Cs3KAg2SbAs (Pm)

Cs3KAg2SbAs was modelled from Cs3KAg2P2 (Pm) by replacing P by Sb, then replacing 50% of the Sb by As in an ordered pattern.

HSE06: hybrid DFT (our DFT code), gave the structure
r2SCAN: meta-GGA DFT (our DFT code), relaxed for itself
r2SCAN+SOC: meta-GGA DFT (our DFT code), relaxed for itself
MACE-MPA-0: machine-learned potential, relaxed for itself

Computing times, on virtual CPUs of a shared AMD EPYC server
Method | k-points | One run
HSE06 (our DFT code) | 4×4×4 | 75 s on 4 CPUs
r2SCAN (our DFT code) | 4×4×4 | 89 s on 1 CPU
r2SCAN+SOC (our DFT code) | 4×4×4 | 93 s on 2 CPUs
DD-PBE0 (VASP) | 2×2×2 | not given
MACE-MPA-0 | n/a | under 1 s on 1 CPU
One run is the wall time to compute the 8-atom cell from scratch, at fixed geometry with those k-points, plus any analysis of its bands, orbitals and charges, which differs between methods. One run of DD-PBE0 (VASP) leaves out the run for its permittivity.

The crystal is monoclinic, Pm (No. 6), with a = 6.748 Å, b = 6.645 Å, c = 7.217 Å, β = 106.9°. Its sites are As 1a (0.219, 0, 0.548); Sb 1b (0.673, 1/2, 0.060); K 1b (0.272, 1/2, 0.322); Ag 2c (0.457, 0.232, 0.795); Cs 1a (0.015, 0, 0.997), 1a (0.654, 0, 0.331), 1b (0.937, 1/2, 0.643).

Property | HSE06 | r2SCAN | r2SCAN+SOC | MACE-MPA-0
Band gap (eV) | 1.61 | 1.35 | 1.34 | n/a
Formation energy (eV/atom) | −0.433 | −0.492 | −0.492 | −0.377
Volume per atom (Å³) | 38.71 | 37.99 | 37.96 | 39.00
Bulk modulus (GPa) | 16 | 17 | n/a | 15
Harmonic-mean hole mass (m_e) | n/a | 1.77 | 1.78 | n/a
Shear modulus (GPa) | 6 | 7 | n/a | 6
Debye temperature from elasticity (K) | 115 | 119 | n/a | 109

In HSE06 the gap is direct.

At 0 K, PBEsol in our DFT code finds no imaginary vibration at the zone centre. Its HSE06 energy of mixing from Cs3KAg2Sb2 and Cs3KAg2As2 in the Pm structure is −3 meV/atom.